EuBe2Si2O7 (Pmn21)

The starting structure is that of BaBe2Si2O7 (Pmn21), with Ba replaced by Eu.

Method
VASP relaxed the atoms and the lattice in PBE+U, with PBE PAW potentials (Be, O, Si, Eu), a 520 eV cutoff, Gaussian smearing of 0.05 eV, U = 6 eV on Eu f and 2×5×5 k-points along the computed cell's own vectors. The spins are collinear and spin–orbit coupling is left out, so no moment has an orbital part. An atom's moment is the part within a sphere round it, so the atoms' moments needn't add up to the cell's. In a test, a search of spin orders like the one below ended with antiparallel spins for three in four known antiferromagnets, and with parallel ones for seven in eight ferromagnets.

Computing times, on virtual CPUs of a shared Intel Xeon server
Method | k-points | Work | Runs | Total CPU time
PBE+U (VASP) | 2×5×5 | 1 cell of 24 atoms, relaxed | 3 | 68 min
A total includes any relaxation, mostly from another method's geometry, and further runs for band edges, spin states, other properties or references, whose cells and meshes can differ.

The PBE+U formation energy is against the pure elements, each relaxed by the same method. It includes the fitted corrections of Wang et al. (2021) that the Materials Project uses: −0.687 eV for each O. In a test on known compounds, such values lay typically 0.05 eV per atom from measured enthalpies, and over 0.18 in one case of ten. It doesn't show whether the crystal is stable against other compounds.

Results
Property | Method and value
Net spin moment of the 24-atom cell | PBE+U gives 14.00 μB
Formation energy | PBE+U gives −3.271 eV/atom
Volume | PBE+U gives 11.13 Å³ per atom

In PBE+U the state given has parallel spins, and a gap at the computed k-points. Its spins started with sizes of 7 μB on Eu. The crystal was first relaxed from a start with parallel spins, and one other pattern of signs was then tried at that geometry. The first state is the one given. The other had antiparallel spins that cancel, and lay within 1 meV per atom of Eu of it, above or below. So small a difference leaves the true order open. The relaxation kept the symmetry of the atoms and their starting spins. Any distortions of under 0.02 Å were then averaged out.

Structure
The crystal is orthorhombic, Pmn21 (No. 31), with a = 11.702 Å, b = 4.891 Å, c = 4.666 Å. These and the sites are of the conventional cell, and the computed one has 24 atoms.

Element | Site | Position | Spin moment in PBE+U (μB)
Be | 4b | 0.2504, 0.1676, 0.5155 | 0.00
O | 2a | 0, 0.7825, 0.4130 | 0.00
O | 4b | 0.3686, 0.2680, 0.3724 | −0.01
O | 4b | 0.1360, 0.3482, 0.4548 | −0.01
O | 4b | 0.2755, 0.1382, 0.8675 | 0.00
Si | 4b | 0.3727, 0.3277, 0.0299 | 0.00
Eu | 2a | 0, 0.1799, 0.0369 | 6.74